Relaxed structures: MgP2TiSe6

In MgP2TiSe6, every Se atom was replaced by S or Te. Each began in the structure of MgP2TiSe6, and the atoms and the lattice relaxed within its symmetry.

MgP2TiS6 (C2), held on the lattice of MgP2TiSe6, spin-polarized, relaxed in PBE+D3(BJ):
{"group": "C2", "cell": {"a": 6.315, "b": 10.957, "c": 6.828, "beta": 107.53}, "sites": [["Mg", "2a", 0, 0.333, 0], ["P", "4c", 0.0552, 0, 0.168], ["S", "4c", 0.2328, 0.8368, 0.2364], ["S", "4c", 0.2441, 0.1595, 0.2363], ["S", "4c", 0.2461, 0.0038, 0.7643], ["Ti", "2a", 0, 0.667, 0]]}
